Relaxed structures: MoAl5

In MoAl5, every Mo atom was replaced by Cu, Nb, Ru or Ta. Each began in the structure of MoAl5, and the atoms and the lattice relaxed within its symmetry.

TaAl5 (R-3c), relaxed in PBE (VASP):
{"group": "R-3c", "cell": {"a": 5.051, "c": 26.626}, "sites": [["Al", "12c", 0, 0, 0.17], ["Al", "18e", 0, 0.3451, 0.25], ["Ta", "6b", 0, 0, 0]]}

CuAl5 (R-3c), held on the lattice of MoAl5, relaxed in PBE (VASP):
{"group": "R-3c", "cell": {"a": 4.95, "c": 26.31}, "sites": [["Al", "12c", 0, 0, 0.1672], ["Al", "18e", 0, 0.3406, 0.75], ["Cu", "6b", 0, 0, 0]]}
